Relaxed structures: NbCoP

Films of NbCoP with (100) faces were cut to different thicknesses. Each has the bulk's composition, and bare surfaces. The in-plane lattice was held at the bulk's, and all atoms relaxed.

NbCoP (Pnma), relaxed in r2SCAN+rVV10:
{"group": "Pnma", "cell": {"a": 6.097, "b": 3.57, "c": 6.901}, "sites": [["Co", "4c", 0.1456, 0.25, 0.4384], ["Nb", "4c", 0.0253, 0.25, 0.8278], ["P", "4c", 0.2204, 0.75, 0.6199]]}

The (100) surface of NbCoP (Pnma), 6.1 Å film, relaxed in r2SCAN:
12
Lattice="3.5764 0 0 0 6.9158 0 0 0 18.7239" pbc="T T F"
P 0.894 2.894 6.57
Co 2.682 3.812 7.275
Nb 2.682 1.253 7.618
Nb 0.894 5.584 7.914
Co 0.894 2.947 8.843
P 2.682 4.258 9.35
P 0.894 0.8 9.374
Co 2.682 6.405 9.881
Nb 2.682 2.126 10.81
Nb 0.894 4.71 11.106
Co 0.894 0.354 11.449
P 2.682 6.352 12.153

The (100) surface of NbCoP (Pnma), 6.1 Å film, relaxed in PBEsol:
12
Lattice="3.568 0 0 0 6.8832 0 0 0 18.7239" pbc="T T F"
P 0.892 2.858 6.582
Co 2.676 3.807 7.261
Nb 2.676 1.241 7.633
Nb 0.892 5.567 7.942
Co 0.892 2.937 8.841
P 2.676 4.24 9.342
P 0.892 0.798 9.382
Co 2.676 6.379 9.883
Nb 2.676 2.125 10.782
Nb 0.892 4.683 11.091
Co 0.892 0.365 11.463
P 2.676 6.3 12.141

The (100) surface of NbCoP (Pnma), 6.1 Å film, relaxed in r2SCAN+rVV10:
12
Lattice="3.5696 0 0 0 6.9007 0 0 0 18.7239" pbc="T T F"
P 0.892 2.886 6.568
Co 2.677 3.805 7.275
Nb 2.677 1.247 7.619
Nb 0.892 5.574 7.915
Co 0.892 2.941 8.842
P 2.677 4.249 9.349
P 0.892 0.799 9.375
Co 2.677 6.391 9.882
Nb 2.677 2.123 10.809
Nb 0.892 4.698 11.105
Co 0.892 0.355 11.448
P 2.677 6.336 12.155

The (100) surface of NbCoP (Pnma), 9.1 Å film, relaxed in r2SCAN:
18
Lattice="3.5764 0 0 0 6.9158 0 0 0 21.7591" pbc="T T F"
P 0.894 2.865 6.522
Co 2.682 3.799 7.197
Nb 2.682 1.259 7.644
Nb 0.894 5.662 7.963
Co 0.894 2.946 8.787
P 2.682 4.34 9.235
P 0.894 0.799 9.47
Co 2.682 6.506 10.02
Nb 2.682 2.265 10.727
Nb 0.894 4.651 11.032
Co 0.894 0.409 11.739
P 2.682 6.117 12.289
P 0.894 2.576 12.524
Co 2.682 3.969 12.972
Nb 2.682 1.254 13.797
Nb 0.894 5.657 14.115
Co 0.894 3.117 14.562
P 2.682 4.051 15.237

The (100) surface of NbCoP (Pnma), 9.1 Å film, relaxed in PBEsol:
18
Lattice="3.568 0 0 0 6.8832 0 0 0 21.7591" pbc="T T F"
P 0.892 2.818 6.55
Co 2.676 3.788 7.19
Nb 2.676 1.244 7.676
Nb 0.892 5.638 7.986
Co 0.892 2.947 8.802
P 2.676 4.314 9.243
P 0.892 0.799 9.486
Co 2.676 6.467 10.016
Nb 2.676 2.248 10.727
Nb 0.892 4.635 11.032
Co 0.892 0.416 11.743
P 2.676 6.085 12.273
P 0.892 2.569 12.516
Co 2.676 3.936 12.957
Nb 2.676 1.245 13.773
Nb 0.892 5.639 14.083
Co 0.892 3.095 14.569
P 2.676 4.066 15.209

The (100) surface of NbCoP (Pnma), 9.1 Å film, relaxed in r2SCAN+rVV10:
18
Lattice="3.5696 0 0 0 6.9007 0 0 0 21.7591" pbc="T T F"
P 0.892 2.858 6.524
Co 2.677 3.794 7.2
Nb 2.677 1.254 7.648
Nb 0.892 5.65 7.963
Co 0.892 2.943 8.79
P 2.677 4.33 9.238
P 0.892 0.798 9.473
Co 2.677 6.491 10.021
Nb 2.677 2.258 10.727
Nb 0.892 4.643 11.032
Co 0.892 0.41 11.739
P 2.677 6.103 12.286
P 0.892 2.57 12.521
Co 2.677 3.958 12.969
Nb 2.677 1.25 13.796
Nb 0.892 5.646 14.111
Co 0.892 3.106 14.559
P 2.677 4.043 15.235

The (100) surface of NbCoP (Pnma), 12.1 Å film, relaxed in r2SCAN:
24
Lattice="3.5764 0 0 0 6.9158 0 0 0 24.7942" pbc="T T F"
P 0.894 2.851 6.515
Co 2.682 3.782 7.184
Nb 2.682 1.24 7.635
Nb 0.894 5.655 7.954
Co 0.894 2.942 8.782
P 2.682 4.327 9.222
P 0.894 0.798 9.467
Co 2.682 6.498 9.982
Nb 2.682 2.256 10.731
Nb 0.894 4.64 11.032
Co 0.894 0.42 11.725
P 2.682 6.086 12.223
P 0.894 2.628 12.572
Co 2.682 3.878 13.07
Nb 2.682 1.182 13.762
Nb 0.894 5.714 14.063
Co 0.894 3.04 14.812
P 2.682 4.256 15.328
P 0.894 0.869 15.572
Co 2.682 6.4 16.013
Nb 2.682 2.197 16.841
Nb 0.894 4.698 17.159
Co 0.894 0.324 17.61
P 2.682 6.308 18.28

The (100) surface of NbCoP (Pnma), 12.1 Å film, relaxed in PBEsol:
24
Lattice="3.568 0 0 0 6.8832 0 0 0 24.7942" pbc="T T F"
P 0.892 2.806 6.552
Co 2.676 3.773 7.19
Nb 2.676 1.23 7.677
Nb 0.892 5.634 7.99
Co 0.892 2.943 8.805
P 2.676 4.305 9.24
P 0.892 0.799 9.491
Co 2.676 6.464 9.999
Nb 2.676 2.242 10.738
Nb 0.892 4.625 11.039
Co 0.892 0.423 11.74
P 2.676 6.056 12.231
P 0.892 2.614 12.563
Co 2.676 3.864 13.054
Nb 2.676 1.183 13.756
Nb 0.892 5.683 14.056
Co 0.892 3.023 14.796
P 2.676 4.241 15.304
P 0.892 0.863 15.554
Co 2.676 6.385 15.989
Nb 2.676 2.193 16.804
Nb 0.892 4.672 17.118
Co 0.892 0.331 17.605
P 2.676 6.247 18.242

The (100) surface of NbCoP (Pnma), 12.1 Å film, relaxed in r2SCAN+rVV10:
24
Lattice="3.5696 0 0 0 6.9007 0 0 0 24.7942" pbc="T T F"
P 0.892 2.844 6.521
Co 2.677 3.776 7.192
Nb 2.677 1.235 7.644
Nb 0.892 5.643 7.958
Co 0.892 2.938 8.789
P 2.677 4.317 9.229
P 0.892 0.797 9.473
Co 2.677 6.482 9.986
Nb 2.677 2.249 10.735
Nb 0.892 4.631 11.035
Co 0.892 0.42 11.727
P 2.677 6.072 12.223
P 0.892 2.622 12.571
Co 2.677 3.87 13.067
Nb 2.677 1.18 13.759
Nb 0.892 5.699 14.059
Co 0.892 3.032 14.808
P 2.677 4.247 15.321
P 0.892 0.866 15.565
Co 2.677 6.389 16.005
Nb 2.677 2.193 16.836
Nb 0.892 4.686 17.15
Co 0.892 0.326 17.602
P 2.677 6.294 18.273
